Crystal record: KAgTl2O2 (Cm)

KAgTl2O2 was modelled from KNaTl2O2 (Cm) by replacing Na by Ag.

How was it computed?
Structure relaxed by r2SCAN in our DFT code. Relaxed separately: the hybrid HSE06 (our DFT code) and PBEsol (our DFT code).

Computing times, on virtual CPUs of a shared AMD EPYC server
Method | k-points | One run
r2SCAN (our DFT code) | 7×7×4 | 77 s on 1 CPU
PBEsol (our DFT code) | 7×7×4 | 60 s on 1 CPU
r2SCAN+D3(BJ)-ATM (our DFT code) | 7×7×4 | 40 s on 1 CPU
DD-RSH-CAM (our DFT code) | 4×4×3 | 82 s on 1 CPU
HSE06 (our DFT code) | 5×5×3 | 1.8 min on 1 CPU
One run is the wall time to compute the 6-atom cell from scratch, at fixed geometry with those k-points, plus any analysis of its bands, orbitals and charges, which differs between methods. One run of DD-RSH-CAM (our DFT code) leaves out the run for its permittivity. Semilocal runs correct the energies, forces and stresses of HSE06 (our DFT code) for a coarse k-mesh, and a single run's time leaves them out.

An atom moved by 1.0 Å as the cell relaxed, so its bonds may not be those that it was built with. The cell's proportions changed by 35% as it relaxed. A machine-learned potential finds that this structure, once disturbed, distorts and gains at least 24 meV per atom. Spin-orbit coupling is left out of the properties listed below, though the crystal holds Tl. The HSE06 k-mesh is coarse, which can put its gap about 0.05 eV off.

Where are the atoms?
The crystal is monoclinic (Cm). Its primitive cell in POSCAR format:
KAgTl2O2
1.0
6.7115 -1.7653 -0.7654
6.7115 1.7653 -0.7654
-2.7635 0 5.8906
O Ag K Tl
2 1 1 2
Direct
0.6376 0.6376 0.9065
0.0639 0.0639 0.4491
0.7846 0.7846 0.2813
0.024 0.024 0.0181
0.4754 0.4754 0.5044
0.24 0.24 0.8098

What does the calculation predict?
Property | Method and value
Band gap (eV) | r2SCAN gives 0.89, HSE06 gives 1.18, PBEsol gives 0.58
Formation energy (eV/atom) | r2SCAN gives −0.690, HSE06 gives −0.557, PBEsol gives −0.590
Volume per atom (Å³) | r2SCAN gives 22.02, HSE06 gives 22.72, PBEsol gives 21.63
Mean static permittivity | r2SCAN gives 20.2

In r2SCAN the gap is indirect; the valence edge is mainly Tl s and O p. LDA in the program Quantum ESPRESSO disagrees on the volume per atom, giving 19.96 Å³.

What is known of its stability?
At 0 K, r2SCAN finds no imaginary vibration at the zone centre, though PBEsol finds almost no stiffness against one strain.